Computed properties of Co3Pt5 (Cmmm)

The starting structure is a calculated one, made by putting other elements into a structure from the Materials Project or the Crystallography Open Database and relaxing it with the learned potential PET-OMat.

We optimised the atoms and lattice with plane-wave r2SCAN in VASP, keeping the symmetry. We then ran LAK (VASP) on the result. For comparison we relaxed it with PBEsol (VASP) and SOGGA11 (VASP).

Computing times, on virtual CPUs of a shared AMD EPYC server
Method | k-points | One run
r2SCAN (VASP) | 7×7×10 | not given
r2SCAN (GPAW) | 7×7×10 | 20 min on 8 CPUs
PBEsol (VASP) | 7×7×10 | not given
SOGGA11 (VASP) | 7×7×10 | not given
LAK (VASP) | 7×7×10 | not given
One run is the wall time to compute the 8-atom cell from scratch, at fixed geometry with those k-points, plus any analysis of its bands, orbitals and charges, which differs between methods.

r2SCAN tends to overstate a metal's moments. SOGGA11 is a GGA of the Minnesota family, which keeps the gradient expansion to second order and was otherwise fitted to molecules. The density of states is a broadened average over interpolated bands, and can be 20% or more from the value at the Fermi level itself. The spins were started parallel. A review of the runs doubts the formation energy, density of states and spin moment per atom from r2SCAN (VASP), as the run may have ended in a false, metastable or unconverged electronic or spin state.

The crystal is orthorhombic (Cmmm). Its primitive cell in fractional coordinates:
a, b, c = 5.416, 5.416, 3.811 Å; α, β, γ = 90°, 90°, 89.73°
Co 0 0 0
Co 0.7545 0.2455 0.5
Co 0.2455 0.7545 0.5
Pt 0.5 0.5 0
Pt 0 0.5 0
Pt 0.5 0 0
Pt 0.2383 0.2383 0.5
Pt 0.7617 0.7617 0.5

Property | Method and value
Formation energy (eV/atom) | r2SCAN gives −0.137, PBEsol gives −0.061, SOGGA11 gives −0.142
Spin moment per atom (μB) | r2SCAN gives 1.04, PBEsol gives 0.91, LAK gives 1.06, SOGGA11 gives 0.92
Volume per atom (Å³) | r2SCAN gives 13.97, PBEsol gives 13.50, SOGGA11 gives 14.01
Density of states within 0.4 eV of E_F (states/eV per atom) | r2SCAN gives 0.86, PBEsol gives 1.22, LAK gives 0.61, SOGGA11 gives 1.31

It has no band gap in r2SCAN, and the states at the Fermi level are mainly Co d and Pt d. In GPAW, r2SCAN gives a density of states within 0.4 eV of E_F of 0.72 states/eV per atom.

In r2SCAN an antiparallel order lies 19 meV per Co atom lower.